Orthorhombic YAlSc8N10 from first principles

This crystal was built from YSc4N5 (I4/mmm; itself made from ScN by substitution) by replacing 50% of the Y by Al in an ordered pattern.

Method
Structure relaxed by PBEsol in the program VASP. Relaxed separately: the machine-learned potential PET-OMat-S.

Computing times, on virtual CPUs of a shared server
Method | k-points | One run
PBEsol (VASP) | 7×7×7 | 3.4 min on 8 CPUs
PET-OMat-S | n/a | under 1 s on 1 CPU
One run is the wall time to compute the 20-atom cell from scratch, at fixed geometry with those k-points, plus any analysis of its bands, orbitals and charges, which differs between methods.

Structure
The crystal is orthorhombic, Cmmm (No. 65), with a = 4.499 Å, b = 22.336 Å, c = 4.498 Å. Its sites are N 4j (0, 0.3006, 1/2), 4i (0, 0.2007, 0), 4i (0, 0.4044, 0), 4j (0, 0.1037, 1/2), 2a (0, 0, 0), 2c (0, 1/2, 1/2); Sc 4j (0, 0.2004, 1/2), 4i (0, 0.3001, 0), 4j (0, 0.3997, 1/2), 4i (0, 0.1002, 0); Al 2b (0, 1/2, 0); Y 2d (0, 0, 1/2). Y has 6 N at 2.25 to 2.32 Å; Sc has 6 N at 2.16 to 2.33 Å; Al has 6 N at 2.13 to 2.25 Å.

Stability
At 0 K, PET-OMat-S finds it unstable, with imaginary vibration at the zone centre (down to 210i cm⁻¹). Its PBEsol energy of mixing from YSc4N5 and AlSc4N5 in the I4/mmm structure is +24 meV/atom.

Properties
Formation energy (eV/atom): PBEsol gives −1.917, PET-OMat-S gives −1.800
Volume per atom (Å³): PBEsol gives 11.30, PET-OMat-S gives 11.64
Bulk modulus (GPa): PET-OMat-S gives 190

It has no band gap in PBEsol.